Computed properties of Ba3Al2GeSi (Imm2)

The starting structure is a calculated one from the Open Quantum Materials Database.

Structure relaxed by r2SCAN in our DFT code. Also run on that structure: the hybrid HSE06 (our DFT code). Relaxed separately: PBEsol (our DFT code) and the machine-learned potential PET-MAD-S 1.6.

Computing times, on virtual CPUs of a shared AMD EPYC server
Method | k-points | One run
r2SCAN (our DFT code) | 8×8×8 | 1.8 min on 2 CPUs
r2SCAN (VASP) | 8×8×8 | not given
PBEsol (our DFT code) | 8×8×8 | 68 s on 1 CPU
HSE06 (our DFT code) | 8×8×8 | 3 min on 12 CPUs
HISS (our DFT code) | 8×8×8 | 1.9 min on 12 CPUs
PET-MAD-S 1.6 | n/a | under 1 s on 1 CPU
One run is the wall time to compute the 7-atom cell from scratch, at fixed geometry with those k-points, plus any analysis of its bands, orbitals and charges, which differs between methods.

HSE06 tends to make a metal's bands too wide and its moments too large, so a GGA is often nearer to measurement. The density of states is a broadened average over interpolated bands, and can be 20% or more from the value at the Fermi level itself.

The crystal is orthorhombic (Imm2). Its primitive cell in extended XYZ format, in Å:
7
Lattice="-4.3328 0 0 0 5.151 0 2.1664 -2.5755 -9.9952" pbc="T T T"
Al -2.166 0 -7.621
Al -2.166 0 -5.026
Si 0 0 -8.976
Ge 0 0 -3.62
Ba -2.166 2.576 -9.994
Ba -2.166 2.576 -2.621
Ba 0 2.576 -6.324

Property | r2SCAN | HSE06 | PBEsol | PET-MAD-S 1.6
Formation energy (eV/atom) | −0.525 | n/a | −0.451 | −0.538
Volume per atom (Å³) | 31.87 | n/a | 30.48 | 31.70
Bulk modulus (GPa) | n/a | n/a | 36 | 37
Density of states at E_F (states/eV per atom) | 0.39 | 0.31 | 0.55 | n/a
Shear modulus (GPa) | n/a | n/a | 21 | 23
Debye temperature from elasticity (K) | n/a | n/a | 233 | 245
Highest phonon at Γ (cm⁻¹) | n/a | n/a | 359 | 350

It has no band gap in r2SCAN, and the states at the Fermi level are mainly Al p and Ba d. It has none in HSE06 or HISS either.

At 0 K, PBEsol finds no imaginary vibration at the zone centre.